Relaxed structures: In2Ga2AlP5

Films of In2Ga2AlP5 with (11-20) faces were cut to different thicknesses. Each has the bulk's composition, and bare surfaces. Indices refer to the conventional cell of the ordered crystal (R3m). The in-plane lattice was held at the bulk's, and all atoms relaxed.

The (11-20) surface of In2Ga2AlP5 (R3m), 4.0 Å film, relaxed in PBEsol (Quantum ESPRESSO):
20
Lattice="16.4122 0 0 -0.9605 6.8093 0 0 0 14.9866" pbc="T T F"
P 8.445 2.491 6.151
P 1.652 3.825 6.152
P 15.328 1.174 6.409
P 11.546 5.358 6.366
P 4.773 6.658 6.375
Ga 6.437 1.926 7.172
Ga -0.355 3.253 7.166
In 9.31 4.587 7.212
In 2.518 5.922 7.211
Al 13.261 0.557 7.285
Al 12.781 3.962 7.702
In 9.79 1.183 7.775
In 2.998 2.517 7.776
Ga 5.957 5.33 7.815
Ga -0.835 6.658 7.821
P 12.026 1.953 8.621
P 5.253 3.253 8.611
P 14.848 4.578 8.578
P 2.132 0.42 8.834
P 7.965 5.895 8.836

The (11-20) surface of In2Ga2AlP5 (R3m), 6.0 Å film, relaxed in PBEsol (Quantum ESPRESSO):
30
Lattice="16.4122 0 0 -0.9605 6.8093 0 0 0 16.9731" pbc="T T F"
P 8.589 2.322 6.17
P 1.793 3.641 6.165
P 15.443 1.039 6.379
P 11.769 5.16 6.371
P 4.932 6.509 6.358
In 2.506 5.968 6.75
In 9.344 4.635 6.76
Al 13.246 0.548 6.949
Ga 6.424 1.908 6.899
Ga -0.369 3.235 6.899
Ga 16.187 0.138 8.487
P 2.129 0.419 8.487
In 9.484 1.55 8.487
P 12.039 1.901 8.487
In 2.691 2.879 8.487
P 5.25 3.24 8.487
Al 12.494 4.287 8.487
P 14.872 4.558 8.487
Ga 5.629 5.637 8.487
P 7.99 5.895 8.487
Al 13.246 0.548 10.024
Ga 6.424 1.908 10.074
Ga -0.369 3.235 10.074
In 9.344 4.635 10.213
In 2.506 5.968 10.223
P 15.443 1.039 10.594
P 11.769 5.16 10.602
P 4.932 6.509 10.615
P 8.589 2.322 10.803
P 1.793 3.641 10.808

The (11-20) surface of In2Ga2AlP5 (R3m), 7.9 Å film, relaxed in PBEsol (Quantum ESPRESSO):
40
Lattice="16.4122 0 0 -0.9605 6.8093 0 0 0 18.9597" pbc="T T F"
P 8.587 2.328 6.09
P 1.744 3.666 6.084
P 15.473 1.029 6.424
P 11.751 5.169 6.38
P 4.943 6.502 6.39
In 9.356 4.579 6.87
In 2.539 5.909 6.86
Ga 6.485 1.878 6.983
Ga -0.346 3.214 7.001
Al 13.313 0.499 7.095
In 9.581 1.47 8.284
In 2.774 2.802 8.259
Ga 16.283 0.071 8.431
Al 12.525 4.221 8.396
Ga 5.688 5.557 8.426
P 5.292 3.186 8.515
P 14.886 4.521 8.542
P 2.202 0.376 8.562
P 12.098 1.857 8.557
P 8.028 5.854 8.554
P 15.366 1.116 10.418
P 8.509 2.45 10.406
P 1.722 3.781 10.397
P 11.618 5.261 10.402
P 4.812 6.591 10.445
Ga 6.168 2.153 10.534
Ga 15.803 3.476 10.528
Al 13.005 0.816 10.564
In 9.101 4.875 10.676
In 2.294 6.206 10.701
Al 12.832 3.904 11.865
Ga 6.005 5.283 11.976
Ga -0.826 6.619 11.959
In 9.836 1.174 12.089
In 3.019 2.504 12.1
P 14.993 4.434 12.536
P 12.232 1.765 12.58
P 5.423 3.097 12.57
P 2.225 0.261 12.876
P 8.106 5.733 12.869
